Crystal record: TaNbAs4 (P2/c)

TaNbAs4 was built from NbAs2 (C2/m) by relaxing it anew from a structure of space group C2, then making a 2 + 2 superlattice of Nb and Ta (010) planes.

VASP relaxed the cell in r2SCAN, with PBE PAW potentials (As, Nb_sv, Ta_pv), a 450 eV cutoff, Gaussian smearing of 0.02 eV. A copy was also relaxed with PBEsol (VASP), the machine-learned potential MACE-MPA-0 and LAK (VASP).

Computing times, on virtual CPUs of a shared Intel Xeon server
Method | k-points | One run
r2SCAN (VASP) | 3×3×3 | 5.7 min on 4 CPUs
PBEsol (VASP) | 3×3×3 | 5.1 min on 2 CPUs
LAK (VASP) | 3×3×3 | 4.7 min on 8 CPUs
MACE-MPA-0 | n/a | under 1 s on 1 CPU
One run is the wall time to compute the 24-atom cell from scratch, at fixed geometry with those k-points, plus any analysis of its bands, orbitals and charges, which differs between methods.

{"space_group": "P2/c (No. 13)", "abc_angstrom": [7.817, 6.84, 9.368], "angles": [90, 119.66, 90], "sites": [["As", "4g", 0.028, 0.3757, 0.3901], ["As", "4g", 0.0287, 0.1258, 0.8905], ["As", "4g", 0.3946, 0.6253, 0.345], ["As", "4g", 0.3941, 0.1247, 0.344], ["Ta", "4g", 0.3036, 0.375, 0.0925], ["Nb", "4g", 0.3034, 0.125, 0.5924]]}

At 0 K, MACE-MPA-0 finds no imaginary vibration in a supercell of 48 atoms.

Property | Method and value
Formation energy (eV/atom) | r2SCAN gives −0.581, PBEsol gives −0.558, MACE-MPA-0 gives −0.516, LAK gives −0.471
Volume per atom (Å³) | r2SCAN gives 18.14, PBEsol gives 17.70, MACE-MPA-0 gives 18.16, LAK gives 18.73
Bulk modulus (GPa) | MACE-MPA-0 gives 146

It has no band gap in r2SCAN.